Relaxed structures: CaVB4

One point defect at a time was put into CaVB4: B vacancy; Ca vacancy; V vacancy. The perfect cell has 24 atoms. Its lattice was held, and the atoms relaxed.

CaVB4 (P6/mmm), relaxed in SOGGA (VASP):
{"group": "P6/mmm", "cell": {"a": 3.028, "c": 7.137}, "sites": [["B", "4h", "1/3", "2/3", 0.2903], ["Ca", "1a", 0, 0, 0], ["V", "1b", 0, 0, 0.5]]}

A neutral B vacancy in CaVB4 (P6/mmm), 24-atom cell, relaxed in r2SCAN (VASP):
{"group": "P3m1", "cell": {"a": 6.084, "c": 7.24}, "sites": [["B", "1a", 0, 0, 0.7037], ["B", "1c", "2/3", "1/3", 0.2845], ["B", "1c", "2/3", "1/3", 0.7045], ["B", "3d", 0.166, 0.3319, 0.7087], ["B", "3d", 0.1753, 0.3505, 0.3003], ["B", "3d", 0.5003, 0.0006, 0.7057], ["B", "3d", 0.5004, 0.0008, 0.2899], ["Ca", "1b", "1/3", "2/3", 0.0008], ["Ca", "3d", 0.3306, 0.1653, 0.004], ["V", "1b", "1/3", "2/3", 0.5038], ["V", "3d", 0.33, 0.165, 0.4957]]}

A neutral B vacancy in CaVB4 (P6/mmm), 24-atom cell, relaxed in PBEsol (GPAW):
{"group": "P3m1", "cell": {"a": 6.066, "c": 7.175}, "sites": [["B", "1a", 0, 0, 0.7042], ["B", "1c", "2/3", "1/3", 0.2846], ["B", "1c", "2/3", "1/3", 0.7052], ["B", "3d", 0.166, 0.332, 0.7088], ["B", "3d", 0.1743, 0.3486, 0.2992], ["B", "3d", 0.5003, 0.0006, 0.7066], ["B", "3d", 0.5005, 0.0009, 0.2893], ["Ca", "1b", "1/3", "2/3", 0.001], ["Ca", "3d", 0.3308, 0.1654, 0.0035], ["V", "1b", "1/3", "2/3", 0.5042], ["V", "3d", 0.331, 0.1655, 0.4962]]}

A neutral B vacancy in CaVB4 (P6/mmm), 24-atom cell, relaxed in SOGGA (VASP):
{"group": "P3m1", "cell": {"a": 6.057, "c": 7.137}, "sites": [["B", "1a", 0, 0, 0.7034], ["B", "1c", "2/3", "1/3", 0.2853], ["B", "1c", "2/3", "1/3", 0.7047], ["B", "3d", 0.166, 0.332, 0.7081], ["B", "3d", 0.1734, 0.3469, 0.2999], ["B", "3d", 0.5002, 0.0004, 0.706], ["B", "3d", 0.5004, 0.0008, 0.29], ["Ca", "1b", "1/3", "2/3", 0.0015], ["Ca", "3d", 0.3306, 0.1653, 0.0034], ["V", "1b", "1/3", "2/3", 0.5039], ["V", "3d", 0.3318, 0.1659, 0.4965]]}

A neutral Ca vacancy in CaVB4 (P6/mmm), 24-atom cell, relaxed in r2SCAN (VASP) (doubtful: the cell, or its vacuum, may be too small for this result):
{"group": "P6/mmm", "cell": {"a": 6.084, "c": 7.24}, "sites": [["B", "4h", "1/3", "2/3", 0.2886], ["B", "12o", 0.1654, 0.3309, 0.2933], ["Ca", "3f", 0, 0.5, 0], ["V", "1b", 0, 0, 0.5], ["V", "3g", 0, 0.5, 0.5]]}

A neutral Ca vacancy in CaVB4 (P6/mmm), 24-atom cell, relaxed in PBEsol (GPAW) (doubtful: the cell, or its vacuum, may be too small for this result):
{"group": "P6/mmm", "cell": {"a": 6.066, "c": 7.175}, "sites": [["B", "4h", "1/3", "2/3", 0.2882], ["B", "12o", 0.1655, 0.3311, 0.2927], ["Ca", "3f", 0, 0.5, 0], ["V", "1b", 0, 0, 0.5], ["V", "3g", 0, 0.5, 0.5]]}

A neutral Ca vacancy in CaVB4 (P6/mmm), 24-atom cell, relaxed in SOGGA (VASP) (doubtful: the cell, or its vacuum, may be too small for this result):
{"group": "P6/mmm", "cell": {"a": 6.057, "c": 7.137}, "sites": [["B", "4h", "1/3", "2/3", 0.2886], ["B", "12o", 0.1655, 0.3311, 0.2932], ["Ca", "3f", 0, 0.5, 0], ["V", "1b", 0, 0, 0.5], ["V", "3g", 0, 0.5, 0.5]]}
